Tetragonal CuGaO2 from first principles

This crystal was derived from LiGaO2 (Pna21) by relaxing it anew from a structure of space group P4/mmm, then replacing Li by Cu.

Method
Quantum ESPRESSO relaxed the cell in PBE, with GBRV 1.5 ultrasoft PBE pseudopotentials, cutoffs of 50 Ry for the orbitals and 400 Ry for the density, and Gaussian smearing of 0.1 eV. A copy was also relaxed with the machine-learned potential MACE-MPA-0.

Computing times, on virtual CPUs of a shared server
Method | k-points | One run
PBE (Quantum ESPRESSO) | 13×13×10 | 77 s on 2 CPUs
revTPSS (VASP) | 13×13×10 | not given
MACE-MPA-0 | n/a | under 1 s on 1 CPU
One run is the wall time to compute the 4-atom cell from scratch, at fixed geometry with those k-points, plus any analysis of its bands, orbitals and charges, which differs between methods.

A machine-learned potential finds that this structure, once disturbed, distorts and gains at least 189 meV per atom. The density of states is a broadened average over interpolated bands, and can be 20% or more from the value at the Fermi level itself. The Fermi velocity is from interpolated bands, which at times puts it 10 to 20% too low.

Properties
Formation energy (eV/atom): PBE gives −0.791, MACE-MPA-0 gives −0.954
Volume per atom (Å³): PBE gives 10.43, MACE-MPA-0 gives 10.47
Density of states at E_F (states/eV per atom): PBE gives 0.48
Mean Fermi velocity (10⁵ m/s): PBE gives 4.1

It has no band gap in PBE, and the states at the Fermi level are mainly Cu d and O p.

Experiment
A sample of this composition has been made, with a cell that fits R-3m (quoted by Cerutti Torres et al., 2024).

Stability
At 0 K, MACE-MPA-0 finds it unstable, with imaginary vibration at the zone centre (down to 213i cm⁻¹).

Structure
The crystal is tetragonal (P4/mmm). Its primitive cell in extended XYZ format, in Å:
4
Lattice="0 3.1783 0 0 0 3.1783 4.1302 0 0" pbc="T T T"
Cu 0 1.589 1.589
O 0 0 0
O 2.065 1.589 1.589
Ga 2.065 0 0